Computed properties of ScInGaTiO6 (R3)

This crystal was built from ScIn2CrO6 (R3) by replacing 50% of the In by Ga in an ordered pattern, then replacing Cr by Ti. The last r2SCAN run on this cell left a force of 0.39 eV/Å and a stress of 1.8 GPa, so it isn't at rest in the electronic state that this run found.

How was it computed?
The geometry is from r2SCAN (our DFT code, 500 eV cutoff) under symmetry constraints. Values from PBEsol (our DFT code) follow a separate relaxation.

Computing times, on virtual CPUs of a shared AMD EPYC server
Method | k-points | One run
r2SCAN (our DFT code) | 8×8×8 | 3.9 min on 1 CPU
r2SCAN (VASP) | 8×8×8 | not given
PBEsol (our DFT code) | 8×8×8 | 2 min on 1 CPU
r2SCAN+rVV10 (our DFT code) | 8×8×8 | 2.2 min on 1 CPU
mBEEF (VASP) | 8×8×8 | not given
HSE06 (our DFT code) | 8×8×8 | 1.7 min on 12 CPUs
HSE06 (VASP) | 4×4×4 | not given
One run is the wall time to compute the 10-atom cell from scratch, at fixed geometry with those k-points, plus any analysis of its bands, orbitals and charges, which differs between methods.

r2SCAN tends to overstate a metal's moments. r2SCAN often misses the gap of magnetic compounds like this one. The density of states is a broadened average over interpolated bands, and can be 20% or more from the value at the Fermi level itself. Bulk ScInGaTiO6 was computed with parallel spins. At its relaxed geometry under PBEsol, the lower of two antiparallel starts ends within 15 meV per magnetic atom, so the true order is left open. That test may not hold for r2SCAN, which finds much larger moments.

What does the calculation predict?
Property | Method and value
Formation energy (eV/atom) | r2SCAN gives −2.655, PBEsol gives −2.454
Spin moment per atom (μB) | r2SCAN gives 0.10, PBEsol gives 0.07
Volume per atom (Å³) | r2SCAN gives 11.22, PBEsol gives 11.23
Density of states at E_F (states/eV per atom) | r2SCAN gives 0.18, PBEsol gives 0.42

It has no band gap in r2SCAN, and the states at the Fermi level are mainly Ti d. In VASP, r2SCAN gives a density of states at E_F of 0.57 states/eV per atom. PBEsol+DMFT in the program w2dynamics has no result, as its self-consistent loop didn't settle.

What is known of its stability?
At 0 K, the machine-learned potential PET-OMat-S finds no imaginary vibration in a supercell of 80 atoms.

Where are the atoms?
{"space_group": "R3 (No. 146, hexagonal axes)", "abc_angstrom": [5.243, 5.243, 14.136], "angles": [90, 90, 120], "sites": [["O", "9b", 0.282, 0.3051, 0.1068], ["O", "9b", 0.0304, 0.3514, 0.2667], ["Sc", "3a", 0, 0, 0.9969], ["Ti", "3a", 0, 0, 0.5046], ["Ga", "3a", 0, 0, 0.2069], ["In", "3a", 0, 0, 0.7169]]}